Relaxed structures: AgCu

Films of AgCu with (001) faces were cut to different thicknesses. Each has the bulk's composition, and bare surfaces. Indices refer to the conventional cell of the ordered crystal (Cmmm). On the tetragonal axes of the simpler crystal in which Cu and Ag aren't told apart, (001) is of the type {100}. The in-plane lattice was held at the bulk's, and all atoms relaxed.

The (001) surface of AgCu (Cmmm), 4.1 Å film, relaxed in r2SCAN (VASP):
12
Lattice="7.6884 -0.0351 0 -2.1092 5.3252 0 0 0 15.7535" pbc="T T F"
Ag 3.844 -0.018 6.444
Ag 2.79 2.645 6.444
Cu -0.443 1.119 6.651
Cu -1.666 4.206 6.651
Cu 1.67 0.661 7.877
Ag 5.146 2.038 7.877
Ag 0.433 3.252 7.877
Cu 3.909 4.629 7.877
Cu -0.443 1.119 9.103
Cu -1.666 4.206 9.103
Ag 3.844 -0.018 9.309
Ag 2.79 2.645 9.309

The (001) surface of AgCu (Cmmm), 4.1 Å film, relaxed in PBEsol (VASP):
12
Lattice="7.6462 -0.0147 0 -2.0838 5.2611 0 0 0 15.7535" pbc="T T F"
Ag 3.823 -0.007 6.461
Ag 2.781 2.623 6.461
Cu -0.445 1.123 6.65
Cu -1.639 4.138 6.65
Cu 1.659 0.657 7.877
Ag 5.11 2.024 7.877
Ag 0.452 3.222 7.877
Cu 3.904 4.589 7.877
Cu -0.445 1.123 9.103
Cu -1.639 4.138 9.103
Ag 3.823 -0.007 9.293
Ag 2.781 2.623 9.293

The (001) surface of AgCu (Cmmm), 6.9 Å film, relaxed in r2SCAN (VASP):
20
Lattice="7.6884 -0.0351 0 -2.1092 5.3252 0 0 0 18.5069" pbc="T T F"
Ag 3.844 -0.018 6.422
Ag 2.79 2.645 6.422
Cu -0.438 1.105 6.651
Cu -1.672 4.22 6.651
Ag 5.172 2.049 7.783
Ag 0.407 3.242 7.783
Cu 1.626 0.644 7.893
Cu 3.953 4.646 7.893
Ag 3.844 -0.018 9.253
Cu -0.458 1.156 9.253
Ag 2.79 2.645 9.253
Cu -1.651 4.169 9.253
Cu 1.626 0.644 10.614
Cu 3.953 4.646 10.614
Ag 5.172 2.049 10.724
Ag 0.407 3.242 10.724
Cu -0.438 1.105 11.856
Cu -1.672 4.22 11.856
Ag 3.844 -0.018 12.085
Ag 2.79 2.645 12.085

The (001) surface of AgCu (Cmmm), 6.9 Å film, relaxed in PBEsol (VASP):
20
Lattice="7.6462 -0.0147 0 -2.0838 5.2611 0 0 0 18.5069" pbc="T T F"
Ag 3.823 -0.007 6.453
Ag 2.781 2.623 6.453
Cu -0.439 1.109 6.658
Cu -1.645 4.152 6.658
Ag 5.138 2.035 7.802
Ag 0.425 3.211 7.802
Cu 1.619 0.641 7.903
Cu 3.943 4.605 7.903
Ag 3.823 -0.007 9.253
Cu -0.458 1.156 9.253
Ag 2.781 2.623 9.253
Cu -1.626 4.106 9.253
Cu 1.619 0.641 10.604
Cu 3.943 4.605 10.604
Ag 5.138 2.035 10.705
Ag 0.425 3.211 10.705
Cu -0.439 1.109 11.849
Cu -1.645 4.152 11.849
Ag 3.823 -0.007 12.054
Ag 2.781 2.623 12.054

The (001) surface of AgCu (Cmmm), 9.6 Å film, relaxed in r2SCAN (VASP):
28
Lattice="7.6884 -0.0351 0 -2.1092 5.3252 0 0 0 21.2604" pbc="T T F"
Ag 3.844 -0.018 6.4
Ag 2.79 2.645 6.4
Cu -0.437 1.103 6.646
Cu -1.672 4.223 6.646
Ag 5.163 2.045 7.748
Ag 0.416 3.245 7.748
Cu 1.641 0.65 7.882
Cu 3.938 4.64 7.882
Ag 3.844 -0.018 9.238
Cu -0.452 1.142 9.209
Ag 2.79 2.645 9.238
Cu -1.657 4.183 9.209
Cu 1.566 0.62 10.63
Ag 5.224 2.069 10.63
Ag 0.355 3.221 10.63
Cu 4.013 4.67 10.63
Ag 3.844 -0.018 12.022
Ag 2.79 2.645 12.022
Cu -0.452 1.142 12.051
Cu -1.657 4.183 12.051
Cu 1.641 0.65 13.378
Cu 3.938 4.64 13.378
Ag 5.163 2.045 13.513
Ag 0.416 3.245 13.513
Cu -0.437 1.103 14.614
Cu -1.672 4.223 14.614
Ag 3.844 -0.018 14.86
Ag 2.79 2.645 14.86

The (001) surface of AgCu (Cmmm), 9.6 Å film, relaxed in PBEsol (VASP):
28
Lattice="7.6462 -0.0147 0 -2.0838 5.2611 0 0 0 21.2604" pbc="T T F"
Ag 3.823 -0.007 6.448
Ag 2.781 2.623 6.448
Cu -0.438 1.106 6.667
Cu -1.646 4.155 6.667
Ag 5.13 2.032 7.786
Ag 0.432 3.215 7.786
Cu 1.637 0.648 7.897
Cu 3.925 4.598 7.897
Cu -0.451 1.139 9.221
Cu -1.633 4.122 9.221
Ag 3.823 -0.007 9.252
Ag 2.781 2.623 9.252
Cu 1.565 0.62 10.63
Ag 5.187 2.054 10.63
Ag 0.376 3.192 10.63
Cu 3.998 4.627 10.63
Ag 3.823 -0.007 12.008
Cu -0.451 1.139 12.039
Ag 2.781 2.623 12.008
Cu -1.633 4.122 12.039
Cu 1.637 0.648 13.363
Cu 3.925 4.598 13.363
Ag 5.13 2.032 13.474
Ag 0.432 3.215 13.474
Cu -0.438 1.106 14.594
Cu -1.646 4.155 14.594
Ag 3.823 -0.007 14.813
Ag 2.781 2.623 14.813

The (001) surface of AgCu (Cmmm), 12.4 Å film, relaxed in r2SCAN (VASP):
36
Lattice="7.6884 -0.0351 0 -2.1092 5.3252 0 0 0 24.0138" pbc="T T F"
Ag 3.844 -0.018 6.386
Ag 2.79 2.645 6.386
Cu -0.438 1.106 6.622
Cu -1.671 4.219 6.622
Ag 5.165 2.046 7.724
Ag 0.415 3.245 7.724
Cu 1.638 0.649 7.855
Cu 3.941 4.641 7.855
Ag 3.844 -0.018 9.216
Cu -0.453 1.145 9.181
Ag 2.79 2.645 9.216
Cu -1.656 4.181 9.181
Cu 1.569 0.621 10.598
Ag 5.215 2.066 10.591
Ag 0.364 3.225 10.591
Cu 4.011 4.669 10.598
Ag 3.844 -0.018 12.007
Cu -0.448 1.132 12.007
Ag 2.79 2.645 12.007
Cu -1.661 4.193 12.007
Cu 1.569 0.621 13.415
Ag 5.215 2.066 13.423
Ag 0.364 3.225 13.423
Cu 4.011 4.669 13.415
Ag 3.844 -0.018 14.798
Cu -0.453 1.145 14.833
Ag 2.79 2.645 14.798
Cu -1.656 4.181 14.833
Cu 1.638 0.649 16.159
Cu 3.941 4.641 16.159
Ag 5.165 2.046 16.29
Ag 0.415 3.245 16.29
Cu -0.438 1.106 17.392
Cu -1.671 4.219 17.392
Ag 3.844 -0.018 17.627
Ag 2.79 2.645 17.627

The (001) surface of AgCu (Cmmm), 12.4 Å film, relaxed in PBEsol (VASP):
36
Lattice="7.6462 -0.0147 0 -2.0838 5.2611 0 0 0 24.0138" pbc="T T F"
Ag 3.823 -0.007 6.45
Ag 2.781 2.623 6.45
Cu -0.439 1.109 6.667
Cu -1.645 4.153 6.667
Ag 5.129 2.032 7.781
Ag 0.433 3.215 7.781
Cu 1.63 0.646 7.899
Cu 3.932 4.601 7.899
Ag 3.823 -0.007 9.248
Cu -0.452 1.142 9.222
Ag 2.781 2.623 9.248
Cu -1.632 4.119 9.222
Cu 1.571 0.622 10.619
Ag 5.177 2.051 10.61
Ag 0.385 3.196 10.61
Cu 3.992 4.624 10.619
Ag 3.823 -0.007 12.007
Cu -0.448 1.131 12.007
Ag 2.781 2.623 12.007
Cu -1.636 4.13 12.007
Cu 1.571 0.622 13.395
Ag 5.177 2.051 13.404
Ag 0.385 3.196 13.404
Cu 3.992 4.624 13.395
Ag 3.823 -0.007 14.766
Cu -0.452 1.142 14.792
Ag 2.781 2.623 14.766
Cu -1.632 4.119 14.792
Cu 1.63 0.646 16.115
Cu 3.932 4.601 16.115
Ag 5.129 2.032 16.233
Ag 0.433 3.215 16.233
Cu -0.439 1.109 17.347
Cu -1.645 4.153 17.347
Ag 3.823 -0.007 17.564
Ag 2.781 2.623 17.564
